Relaxed structures: Mg2ZnO3

The amount of Li in strained Mg2ZnO3 was varied, by putting it in place of one Mg atom in cells of 30 and 12 atoms. In each cell the atoms and the lattice normal to the strained plane relaxed.

Mg2ZnO3 (I4/mmm), under +1.6% of biaxial strain in the (001) plane, relaxed in PBEsol (VASP):
{"group": "I4/mmm", "cell": {"a": 3.044, "c": 12.524}, "sites": [["Mg", "4e", 0, 0, 0.3347], ["O", "2b", 0, 0, 0.5], ["O", "4e", 0, 0, 0.168], ["Zn", "2a", 0, 0, 0]]}

Mg2ZnO3 (I4/mmm), under +1.6% of biaxial strain in the (001) plane, relaxed in r2SCAN (VASP):
{"group": "I4/mmm", "cell": {"a": 3.044, "c": 12.488}, "sites": [["Mg", "4e", 0, 0, 0.3344], ["O", "2b", 0, 0, 0.5], ["O", "4e", 0, 0, 0.1682], ["Zn", "2a", 0, 0, 0]]}

Li substituting for Mg in Mg2ZnO3 (I4/mmm), under +1.6% of biaxial strain in the (001) plane, 10% Li, relaxed in PBEsol (VASP):
{"group": "I4", "cell": {"a": 6.807, "c": 12.432}, "sites": [["Li", "2a", 0, 0, 0.1354], ["Mg", "2a", 0, 0, 0.467], ["Mg", "8c", 0.0985, 0.2972, 0.9672], ["Mg", "8c", 0.1054, 0.3027, 0.6346], ["O", "2a", 0, 0, 0.3026], ["O", "2a", 0, 0, 0.6342], ["O", "2a", 0, 0, 0.9622], ["O", "8c", 0.1011, 0.3, 0.4665], ["O", "8c", 0.1017, 0.3014, 0.8007], ["O", "8c", 0.1041, 0.3088, 0.1331], ["Zn", "2a", 0, 0, 0.7989], ["Zn", "8c", 0.0985, 0.296, 0.2978]]}

Li substituting for Mg in Mg2ZnO3 (I4/mmm), under +1.6% of biaxial strain in the (001) plane, 10% Li, relaxed in r2SCAN (VASP):
{"group": "I4", "cell": {"a": 6.807, "c": 12.399}, "sites": [["Li", "2a", 0, 0, 0.1348], ["Mg", "2a", 0, 0, 0.4673], ["Mg", "8c", 0.0984, 0.2971, 0.9674], ["Mg", "8c", 0.1053, 0.3026, 0.6343], ["O", "2a", 0, 0, 0.303], ["O", "2a", 0, 0, 0.634], ["O", "2a", 0, 0, 0.9624], ["O", "8c", 0.1014, 0.3, 0.4667], ["O", "8c", 0.1019, 0.3013, 0.8007], ["O", "8c", 0.1043, 0.3093, 0.133], ["Zn", "2a", 0, 0, 0.7988], ["Zn", "8c", 0.0983, 0.296, 0.2979]]}

Li substituting for Mg in Mg2ZnO3 (I4/mmm), under +1.6% of biaxial strain in the (001) plane, 25% Li, spin-polarized, relaxed in PBEsol (VASP):
12
Lattice="3.0441 3.0441 0 3.0441 -3.0441 0 -1.522 -1.522 -6.1441" pbc="T T T"
O 0 0 -6.106
O 3.044 0 -6.134
O 1.522 1.522 -4.196
O 1.522 -1.522 -4.104
Mg 0 0 -4.064
Mg 3.044 0 -4.07
Mg 1.522 -1.522 -2.031
O 0 0 -2.019
O 3.044 0 -2.046
Li 1.522 1.522 -1.992
Zn 0 0 -0.053
Zn 3.044 0 -0.05

Li substituting for Mg in Mg2ZnO3 (I4/mmm), under +1.6% of biaxial strain in the (001) plane, 25% Li, spin-polarized, relaxed in r2SCAN (VASP):
12
Lattice="3.0441 3.0441 0 3.0441 -3.0441 0 -1.522 -1.522 -6.1289" pbc="T T T"
O 0 0 -6.085
O 3.044 0 -6.121
O 1.522 1.522 -4.182
O 1.522 -1.522 -4.095
Mg 3.044 0 -4.059
Mg 0 0 -4.048
Mg 1.522 -1.522 -2.031
O 0 0 -2.019
O 3.044 0 -2.039
Li 1.522 1.522 -1.995
Zn 0 0 -0.053
Zn 3.044 0 -0.047
